NaAgYInI6 (R3)

NaAgYInI6 was built from Na2YInI6 (R3) by replacing 50% of the Na by Ag in an ordered pattern.

Method
r2SCAN: meta-GGA DFT (our DFT code), gave the structure
HSE06: hybrid DFT (VASP), relaxed for itself
PBEsol: plane-wave DFT (our DFT code), relaxed for itself

Computing times, on virtual CPUs of a shared AMD EPYC server
Method | k-points | One run
r2SCAN (our DFT code) | 4×4×4 | 89 s on 1 CPU
PBEsol (our DFT code) | 4×4×4 | 44 s on 1 CPU
SCAN+rVV10 (VASP) | 4×4×4 | not given
r2SCAN+rVV10+SOC (our DFT code) | 4×4×4 | 84 s on 4 CPUs
DD-r2SCANH (VASP) | 2×2×2 | not given
HSE06 (VASP) | 2×2×2 | not given
One run is the wall time to compute the 10-atom cell from scratch, at fixed geometry with those k-points, plus any analysis of its bands, orbitals and charges, which differs between methods. One run of DD-r2SCANH (VASP) leaves out the run for its permittivity. Semilocal runs correct the energies, forces and stresses of HSE06 (VASP) for a coarse k-mesh, and a single run's time leaves them out.

Spin-orbit coupling is left out of the properties listed below, though the crystal holds I. The formation energy's elemental references include the I2 molecule. The HSE06 k-mesh is coarse, which can put its gap about 0.05 eV off.

Structure
The crystal is trigonal (R3). Its primitive cell in fractional coordinates:
a, b, c = 8.725, 8.725, 8.725 Å; α, β, γ = 53.58°, 53.58°, 53.58°
Ag 0.9946 0.9946 0.9946
Na 0.5101 0.5101 0.5101
Y 0.3264 0.3264 0.3264
In 0.8132 0.8132 0.8132
I 0.5845 0.9319 0.2437
I 0.9319 0.2437 0.5845
I 0.2437 0.5845 0.9319
I 0.3665 0.1257 0.7362
I 0.1257 0.7362 0.3665
I 0.7362 0.3665 0.1257

Na has 6 I at 3.20 to 3.30 Å; Y has 6 I at 3.04 to 3.05 Å; In has 6 I at 3.37 to 3.53 Å.

Properties
Property | r2SCAN | HSE06 | PBEsol
Band gap (eV) | 2.67 | 3.29 | 2.14
Formation energy (eV/atom) | −1.231 | −1.156 | −1.085
Volume per atom (Å³) | 39.92 | 40.59 | 37.89
Mean static permittivity | 11.9 | n/a | 11.9
Bulk modulus (GPa) | n/a | n/a | 18

In r2SCAN the gap is indirect; the valence edge is mainly I p and In s; the conduction edge is mainly Y d.

Stability
At 0 K, r2SCAN finds no imaginary vibration at the zone centre.